Trigonal CaLaTeSe from first principles

This crystal was derived from CaYTeSe (R3m) by replacing Y by La.

Method
r2SCAN: meta-GGA DFT (our DFT code), gave the structure
PBEsol: plane-wave DFT (our DFT code), relaxed for itself

Computing times, on virtual CPUs of a shared AMD EPYC server
Method | k-points | One run
r2SCAN (our DFT code) | 10×10×10 | 80 s on 1 CPU
PBEsol (our DFT code) | 10×10×10 | 48 s on 1 CPU
TPSS (VASP) | 10×10×10 | not given
HSE03 (our DFT code) | 8×8×8 | 44 s on 6 CPUs
HSE06 (our DFT code) | 8×8×8 | 53 s on 6 CPUs
One run is the wall time to compute the 4-atom cell from scratch, at fixed geometry with those k-points, plus any analysis of its bands, orbitals and charges, which differs between methods.

The plasma energy is the unscreened one, from the bands' slopes on the Fermi surface, which was sampled on a fine grid of its own, and not on the k-mesh. It is not the plasmon's energy, which is shifted by transitions between bands. Among metals that have been measured, Drude fits to optical data mostly come within 10% of such values for simple and noble metals. They are up to about 40% lower for transition metals and their compounds, and lower still for strongly correlated ones. The mean over directions is a root mean square. The resistivity is only the part that phonons cause in a perfect, ordered crystal, by the Boltzmann equation with harmonic phonons and no thermal expansion. In tests, half of 74 compounds measured 1.1 to 2 times r2SCAN's value, or 1.2 to 2.1 times PBEsol's, in part from their defects. A quarter measured more, carbides often several times as much, and a few about a third less than was computed. The mean over directions is the inverse of the mean conductivity, and is near a polycrystal's value.

Structure
The crystal is trigonal, R3m (No. 160, hexagonal axes), with a = 4.365 Å, c = 21.904 Å. Its sites are Ca 3a (0, 0, 0.9989); Se 3a (0, 0, 0.7383); La 3a (0, 0, 0.4863); Te 3a (0, 0, 0.2457).

Stability
At 0 K, r2SCAN finds no imaginary vibration in a supercell of 256 atoms.

Properties
Property | r2SCAN | PBEsol
Formation energy (eV/atom) | −2.027 | −1.785
Volume per atom (Å³) | 30.12 | 28.83
Resistivity from phonons at 300 K (mean over directions), in μΩ cm | 55.6 | 39.3
Drude plasma energy (mean over directions), in eV | 3.42 | 3.52

It has no band gap in r2SCAN. It has none in HSE03 or HSE06 either. r2SCAN-L in the program VASP has no result, as it failed a test of convergence.